Crystal record: Mn2GeB (Pmn21)

Mn2GeB was derived from Mn2GaB (Pmn21; itself made from TiB by substitution) by replacing Ga by Ge.

The geometry is from PBEsol (VASP, 520 eV cutoff) under symmetry constraints. Single-point runs followed with r2SCAN (VASP) and LDA (GPAW). Values from the machine-learned potential MACE-MPA-0 follow a separate relaxation.

Computing times, on virtual CPUs of a shared AMD EPYC server
Method | k-points | One run
PBEsol (VASP) | 14×6×9 | not given
LDA (GPAW) | 14×6×9 | 4.5 min on 8 CPUs
r2SCAN (VASP) | 14×6×9 | not given
MACE-MPA-0 | n/a | under 1 s on 1 CPU
One run is the wall time to compute the 8-atom cell from scratch, at fixed geometry with those k-points, plus any analysis of its bands, orbitals and charges, which differs between methods.

The formation energy's elemental references include antiferromagnetic fcc Mn. The density of states is a broadened average over interpolated bands, and can be 20% or more from the value at the Fermi level itself. The spins were started parallel, and another order may lie lower.

Method | Formation energy (eV/atom) | Spin moment per atom (μB) | Volume per atom (Å³) | Density of states at E_F (states/eV per atom)
PBEsol | −0.081 | 0.79 | 10.78 | 0.70
MACE-MPA-0 | −0.069 | n/a | 11.19 | n/a
r2SCAN | n/a | 1.13 | n/a | 0.51
LDA | n/a | 0.67 | n/a | 0.87

It has no band gap in PBEsol, and the states at the Fermi level are mainly Mn d.

At 0 K, MACE-MPA-0 finds almost no stiffness against one strain.

data_Mn2GeB
_symmetry_space_group_name_H-M 'Pmn21'
_symmetry_Int_Tables_number 31
_cell_length_a 2.921
_cell_length_b 6.284
_cell_length_c 4.698
_cell_angle_alpha 90
_cell_angle_beta 90
_cell_angle_gamma 90
loop_
_atom_site_label
_atom_site_fract_x
_atom_site_fract_y
_atom_site_fract_z
B1 0 0.675 0.7054
Mn1 0 0.1227 0.3451
Mn2 0 0.5368 0.1062
Ge1 0 0.1986 0.8433